Trigonal SrHg4S5 from first principles

This crystal was built from SrCd4S5 (R-3m) by replacing Cd by Hg.

The geometry is from PBEsol (VASP, 450 eV cutoff) under symmetry constraints. Single-point runs followed with r2SCAN (VASP). Values from the machine-learned potential PET-OMAD-S follow a separate relaxation.

Computing times, on virtual CPUs of a shared server
Method | k-points | One run
PBEsol (VASP) | 9×9×9 | 3.7 min on 2 CPUs
r2SCAN (VASP) | 9×9×9 | 6.5 min on 8 CPUs
PET-OMAD-S | n/a | under 1 s on 1 CPU
One run is the wall time to compute the 10-atom cell from scratch, at fixed geometry with those k-points, plus any analysis of its bands, orbitals and charges, which differs between methods.

A machine-learned potential finds that this structure, once disturbed, distorts and gains at least 170 meV per atom. The density of states is a broadened average over interpolated bands, and can be 20% or more from the value at the Fermi level itself. The formation energy's elemental references include the S8 molecule.

Trigonal, R-3m (No. 166, hexagonal axes), with a = 3.975 Å, c = 47.354 Å
S 6c (0, 0, 0.2956), 3b (0, 0, 1/2), 6c (0, 0, 0.1017)
Sr 3a (0, 0, 0)
Hg 6c (0, 0, 0.4028), 6c (0, 0, 0.1990)

Property | Method and value
Formation energy (eV/atom) | PBEsol gives −0.432, PET-OMAD-S gives −0.456
Volume per atom (Å³) | PBEsol gives 21.60, PET-OMAD-S gives 21.42
Density of states at E_F (states/eV per atom) | PBEsol gives 0.31, r2SCAN gives 0.23

It has no band gap in PBEsol, and the states at the Fermi level are mainly S p and Hg d.

At 0 K, PET-OMAD-S finds it unstable, with imaginary vibration at the zone centre (down to 127i cm⁻¹).